Computed properties of Ge3La2S6 (R3m)

This crystal was modelled from Ge3Bi2S6 (R3m) by replacing Bi by La.

Method
The geometry is from r2SCAN+rVV10 (our DFT code, 500 eV cutoff) under symmetry constraints. Single-point runs followed with the hybrid HSE06 (our DFT code). Values from rVV10 (our DFT code) follow a separate relaxation.

Computing times, on virtual CPUs of a shared AMD EPYC server
Method | k-points | One run
r2SCAN+rVV10 (our DFT code) | 9×9×9 | 1.8 min on 2 CPUs
rVV10 (our DFT code) | 9×9×9 | 2.3 min on 1 CPU
r2SCAN (our DFT code) | 9×9×9 | 2.3 min on 1 CPU
HSE06 (our DFT code) | 9×9×9 | 1.7 min on 16 CPUs
HISS (our DFT code) | 9×9×9 | 96 s on 16 CPUs
One run is the wall time to compute the 11-atom cell from scratch, at fixed geometry with those k-points, plus any analysis of its bands, orbitals and charges, which differs between methods.

The formation energy's elemental references include the S8 molecule. HSE06 tends to make a metal's bands too wide and its moments too large, so a GGA is often nearer to measurement. The density of states is a broadened average over interpolated bands, and can be 20% or more from the value at the Fermi level itself.

Properties
Property | r2SCAN+rVV10 | HSE06 | rVV10
Formation energy (eV/atom) | −1.086 | n/a | −1.101
Volume per atom (Å³) | 24.60 | n/a | 25.46
Bulk modulus (GPa) | n/a | n/a | 31
Density of states within 0.4 eV of E_F (states/eV per atom) | 0.26 | 0.21 | 0.30
Shear modulus (GPa) | n/a | n/a | 15
Highest phonon at Γ (cm⁻¹) | 290 | n/a | 274

It has no band gap in r2SCAN+rVV10, and the states at the Fermi level are mainly S p and La d. It has none in HSE06 or HISS either. Local-orbital LDA in the program CP2K disagrees on the volume per atom, giving 22.13 Å³.

Stability
At 0 K, r2SCAN+rVV10 finds no imaginary vibration at the zone centre.

Structure
The crystal is trigonal (R3m). Its primitive cell in POSCAR format:
Ge3La2S6
1.0
1.9719 3.4154 0
-1.9719 3.4154 0
0 -2.2769 20.0876
S Ge La
6 3 2
Direct
0.915 0.915 0.745
0.8161 0.8161 0.4484
0.6406 0.6406 0.9217
0.3649 0.3649 0.0947
0.1935 0.1935 0.5805
0.0891 0.0891 0.2673
0.5453 0.5453 0.6358
0.4641 0.4641 0.3922
0.2678 0.2678 0.8033
0.9999 0.9999 0.9998
0.7303 0.7303 0.1908